Relaxed structures: Zn2TiO4

In Zn2TiO4, one Zn atom in 8 was replaced by Li, Al or Cd. All runs used one cell of 28 atoms, in which the atoms and the lattice relaxed.

Zn2TiO4 (started in Fd-3m), relaxed in HISS:
{"group": "I4_1/amd", "origin": 2, "cell": {"a": 5.943, "c": 8.406}, "sites": [["O", "16h", 0, 0.0004, 0.7502], ["Ti", "4b", 0, 0.25, 0.375], ["Zn", "8c", 0, 0, 0]]}

Li substituting for Zn in Zn2TiO4 (Fd-3m), 1 in 8, spin-polarized, relaxed in r2SCAN:
{"group": "P2/m", "cell": {"a": 5.931, "b": 5.94, "c": 8.438, "beta": 90.27}, "sites": [["Li", "1d", 0.5, 0, 0], ["O", "2m", 0.0053, 0, 0.7506], ["O", "2m", 0.4987, 0, 0.7465], ["O", "2n", 0.0067, 0.5, 0.7478], ["O", "2n", 0.4981, 0.5, 0.7483], ["O", "4o", 0.2449, 0.2502, 0.9988], ["O", "4o", 0.25, 0.2533, 0.502], ["Ti", "2m", 0.25, 0, 0.3754], ["Ti", "2n", 0.2457, 0.5, 0.1234], ["Zn", "1a", 0, 0, 0], ["Zn", "1f", 0, 0.5, 0.5], ["Zn", "1h", 0.5, 0.5, 0.5], ["Zn", "4o", 0.2569, 0.2483, 0.7547]]}

Li substituting for Zn in Zn2TiO4 (Fd-3m), 1 in 8, spin-polarized, relaxed in PBEsol:
{"group": "P2/m", "cell": {"a": 5.919, "b": 5.926, "c": 8.431, "beta": 90.29}, "sites": [["Li", "1d", 0.5, 0, 0], ["O", "2m", 0.0055, 0, 0.7507], ["O", "2m", 0.4987, 0, 0.7466], ["O", "2n", 0.0072, 0.5, 0.7476], ["O", "2n", 0.4982, 0.5, 0.7479], ["O", "4o", 0.2451, 0.2503, 0.999], ["O", "4o", 0.2501, 0.2533, 0.502], ["Ti", "2m", 0.25, 0, 0.3753], ["Ti", "2n", 0.2455, 0.5, 0.1235], ["Zn", "1a", 0, 0, 0], ["Zn", "1f", 0, 0.5, 0.5], ["Zn", "1h", 0.5, 0.5, 0.5], ["Zn", "4o", 0.2569, 0.2485, 0.7549]]}

Al substituting for Zn in Zn2TiO4 (Fd-3m), 1 in 8, spin-polarized, relaxed in r2SCAN:
{"group": "P2/m", "cell": {"a": 5.981, "b": 5.963, "c": 8.331, "beta": 90.26}, "sites": [["Al", "1g", 0.5, 0, 0.5], ["O", "2m", 0.0028, 0, 0.7506], ["O", "2m", 0.4997, 0, 0.2675], ["O", "2n", 0.0045, 0.5, 0.7456], ["O", "2n", 0.4918, 0.5, 0.7529], ["O", "4o", 0.2509, 0.2497, 0.0007], ["O", "4o", 0.2696, 0.2275, 0.5001], ["Ti", "2m", 0.2513, 0, 0.1291], ["Ti", "2n", 0.2576, 0.5, 0.377], ["Zn", "1b", 0, 0.5, 0], ["Zn", "1c", 0, 0, 0.5], ["Zn", "1e", 0.5, 0.5, 0], ["Zn", "4o", 0.2479, 0.2513, 0.7496]]}

Al substituting for Zn in Zn2TiO4 (Fd-3m), 1 in 8, spin-polarized, relaxed in PBEsol:
{"group": "P2/m", "cell": {"a": 5.951, "b": 5.93, "c": 8.382, "beta": 90.17}, "sites": [["Al", "1g", 0.5, 0, 0.5], ["O", "2m", 0.0023, 0, 0.7484], ["O", "2m", 0.4988, 0, 0.7303], ["O", "2n", 0.0006, 0.5, 0.743], ["O", "2n", 0.4957, 0.5, 0.7514], ["O", "4o", 0.2511, 0.2515, 0.9993], ["O", "4o", 0.2692, 0.2313, 0.5004], ["Ti", "2m", 0.2531, 0, 0.1292], ["Ti", "2n", 0.2584, 0.5, 0.3787], ["Zn", "1b", 0, 0.5, 0], ["Zn", "1c", 0, 0, 0.5], ["Zn", "1e", 0.5, 0.5, 0], ["Zn", "4o", 0.2466, 0.2496, 0.7516]]}

Al substituting for Zn in Zn2TiO4 (Fd-3m), 1 in 8, spin-polarized, relaxed in HISS:
{"group": "P2/m", "cell": {"a": 5.957, "b": 5.934, "c": 8.314, "beta": 90.28}, "sites": [["Al", "1g", 0.5, 0, 0.5], ["O", "2m", 0.0016, 0, 0.7512], ["O", "2m", 0.4978, 0, 0.267], ["O", "2n", 0.0038, 0.5, 0.7459], ["O", "2n", 0.4918, 0.5, 0.7538], ["O", "4o", 0.2506, 0.2476, 0.002], ["O", "4o", 0.2699, 0.2283, 0.5001], ["Ti", "2m", 0.2507, 0, 0.1295], ["Ti", "2n", 0.2578, 0.5, 0.376], ["Zn", "1b", 0, 0.5, 0], ["Zn", "1c", 0, 0, 0.5], ["Zn", "1e", 0.5, 0.5, 0], ["Zn", "4o", 0.2483, 0.2516, 0.7493]]}

Cd substituting for Zn in Zn2TiO4 (Fd-3m), 1 in 8, relaxed in r2SCAN:
{"group": "P2/m", "cell": {"a": 6.021, "b": 6.024, "c": 8.489, "beta": 90.12}, "sites": [["Cd", "1d", 0.5, 0, 0], ["O", "2m", 0.0016, 0, 0.2497], ["O", "2m", 0.4937, 0, 0.734], ["O", "2n", 0.0027, 0.5, 0.7444], ["O", "2n", 0.4989, 0.5, 0.7507], ["O", "4o", 0.2346, 0.2588, 0.9969], ["O", "4o", 0.2485, 0.254, 0.5014], ["Ti", "2m", 0.2492, 0, 0.3804], ["Ti", "2n", 0.2443, 0.5, 0.1277], ["Zn", "1a", 0, 0, 0], ["Zn", "1f", 0, 0.5, 0.5], ["Zn", "1h", 0.5, 0.5, 0.5], ["Zn", "4o", 0.2463, 0.2524, 0.7471]]}

Cd substituting for Zn in Zn2TiO4 (Fd-3m), 1 in 8, relaxed in PBEsol:
{"group": "P2/m", "cell": {"a": 6.008, "b": 6.012, "c": 8.473, "beta": 90.12}, "sites": [["Cd", "1d", 0.5, 0, 0], ["O", "2m", 0.0014, 0, 0.2495], ["O", "2m", 0.4934, 0, 0.734], ["O", "2n", 0.0026, 0.5, 0.7445], ["O", "2n", 0.4985, 0.5, 0.7505], ["O", "4o", 0.2346, 0.2588, 0.9968], ["O", "4o", 0.2485, 0.2541, 0.5013], ["Ti", "2m", 0.249, 0, 0.3802], ["Ti", "2n", 0.2447, 0.5, 0.1278], ["Zn", "1a", 0, 0, 0], ["Zn", "1f", 0, 0.5, 0.5], ["Zn", "1h", 0.5, 0.5, 0.5], ["Zn", "4o", 0.2463, 0.2523, 0.7471]]}

Cd substituting for Zn in Zn2TiO4 (Fd-3m), 1 in 8, relaxed in HISS:
{"group": "P2/m", "cell": {"a": 5.996, "b": 6.001, "c": 8.459, "beta": 90.15}, "sites": [["Cd", "1d", 0.5, 0, 0], ["O", "2m", 0.0032, 0, 0.2506], ["O", "2m", 0.4957, 0, 0.7342], ["O", "2n", 0.0017, 0.5, 0.7452], ["O", "2n", 0.4991, 0.5, 0.2484], ["O", "4o", 0.2355, 0.2595, 0.9979], ["O", "4o", 0.2487, 0.2524, 0.5008], ["Ti", "2m", 0.2496, 0, 0.3803], ["Ti", "2n", 0.2441, 0.5, 0.1274], ["Zn", "1a", 0, 0, 0], ["Zn", "1f", 0, 0.5, 0.5], ["Zn", "1h", 0.5, 0.5, 0.5], ["Zn", "4o", 0.2462, 0.2525, 0.747]]}
